Relaxed structures: Al2SiO5

One point defect at a time was put into Al2SiO5: Al vacancy (4-fold site); Si vacancy. The perfect cell has 32 atoms. Its lattice was held, and the atoms relaxed.

A neutral Al vacancy (4-fold site) in Al2SiO5 (Pnma), 32-atom cell, spin-polarized, relaxed in r2SCAN (VASP):
31
Lattice="0 5.7686 0 0 0 7.4982 7.6714 0 0" pbc="T T T"
O 3.812 4.326 0.246
O 1.68 2.942 0.941
O 1.68 5.711 0.941
O 7.123 1.442 1.024
O 7.052 4.326 1.027
Al 2.67 1.442 1.1
Si 2.559 4.326 1.21
Si 6.507 4.326 2.565
O 3.312 1.442 2.708
O 5.414 3.148 2.753
O 3.014 4.326 2.775
O 5.414 5.504 2.753
O 0.047 4.326 3.59
O 0.156 1.442 3.708
Al 3.893 0.003 3.752
Al 3.893 2.882 3.752
O 2.169 0.082 4.731
O 2.169 2.802 4.731
O 4.566 1.442 4.801
Al 1.261 4.326 4.797
Si 1.305 1.442 4.903
O 4.314 4.326 4.895
O 0.647 1.442 6.389
Si 5.043 1.442 6.355
O 0.53 4.326 6.384
Al 4.983 4.326 6.501
O 5.947 0.086 6.624
O 5.947 2.799 6.624
O 3.768 1.442 7.289
Al 0.018 2.913 7.462
Al 0.018 5.74 7.462

A neutral Al vacancy (4-fold site) in Al2SiO5 (Pnma), 32-atom cell, spin-polarized, relaxed in PBE (Quantum ESPRESSO):
31
Lattice="0 5.8228 0 0 0 7.5841 7.7948 0 0" pbc="T T T"
O 3.878 4.367 0.25
O 1.727 2.973 0.946
O 1.727 5.762 0.946
O 7.261 1.456 1.021
Al 2.725 1.456 1.111
O 7.167 4.367 1.053
Si 2.613 4.367 1.216
Si 6.601 4.367 2.602
O 3.377 1.456 2.738
O 5.507 3.173 2.796
O 3.075 4.367 2.795
O 5.507 5.561 2.796
O 0.027 4.367 3.641
Al 3.958 0.003 3.79
O 0.166 1.456 3.751
Al 3.958 2.908 3.79
O 2.192 0.079 4.78
O 2.192 2.833 4.78
Si 1.312 1.456 4.941
O 4.629 1.456 4.865
Al 1.257 4.367 4.861
O 4.365 4.367 4.953
Si 5.121 1.456 6.433
O 0.66 1.456 6.45
O 0.524 4.367 6.467
Al 5.056 4.367 6.576
O 6.034 0.085 6.692
O 6.034 2.827 6.692
O 3.843 1.456 7.379
Al 0.02 2.934 7.555
Al 0.02 5.8 7.555

A neutral Si vacancy in Al2SiO5 (Pnma), 32-atom cell, spin-polarized, relaxed in r2SCAN (VASP):
31
Lattice="0 5.7686 0 0 0 7.4982 7.6714 0 0" pbc="T T T"
O 3.801 4.326 0.302
O 1.467 0.131 1.041
O 7.154 1.442 1.03
O 1.467 2.753 1.041
O 6.935 4.326 0.995
Al 2.67 1.442 1.138
Si 6.488 4.326 2.563
O 3.408 1.442 2.697
Al 6.496 1.442 2.672
O 5.579 2.967 2.798
O 3.17 4.326 2.772
O 5.579 5.686 2.798
O 0.022 4.326 3.579
Al 3.894 0.001 3.739
Al 3.894 2.883 3.739
O 0.076 1.442 3.805
O 2.173 0.078 4.679
O 2.173 2.806 4.679
Si 1.258 1.442 4.845
O 4.575 1.442 4.804
Al 1.228 4.326 4.783
O 4.379 4.326 4.862
O 0.613 1.442 6.341
Si 5.049 1.442 6.357
O 0.533 4.326 6.39
Al 5.014 4.326 6.485
O 5.936 0.082 6.595
O 5.936 2.802 6.595
O 3.799 1.442 7.338
Al 0.009 2.905 7.432
Al 0.009 5.748 7.432

A neutral Si vacancy in Al2SiO5 (Pnma), 32-atom cell, spin-polarized, relaxed in PBE (Quantum ESPRESSO):
31
Lattice="0 5.8228 0 0 0 7.5841 7.7948 0 0" pbc="T T T"
O 3.822 4.367 0.283
O 1.487 0.148 1.037
O 7.258 1.456 1.04
O 1.487 2.764 1.037
O 7.049 4.367 1.009
Al 2.704 1.456 1.155
Si 6.608 4.367 2.596
O 3.474 1.456 2.726
Al 6.613 1.456 2.715
O 5.69 2.997 2.84
O 3.26 4.367 2.799
O 5.69 5.738 2.84
O 0.034 4.367 3.608
O 0.097 1.456 3.836
Al 3.954 2.919 3.775
Al 3.954 5.815 3.775
O 2.201 0.082 4.742
O 2.201 2.83 4.742
Al 1.246 4.367 4.831
Si 1.274 1.456 4.898
O 4.643 1.456 4.866
O 4.444 4.367 4.934
O 0.602 1.456 6.399
Si 5.119 1.456 6.434
O 0.523 4.367 6.453
Al 5.093 4.367 6.571
O 6.019 0.087 6.683
O 6.019 2.825 6.683
O 3.861 1.456 7.43
Al 0.022 2.932 7.517
Al 0.022 5.802 7.517
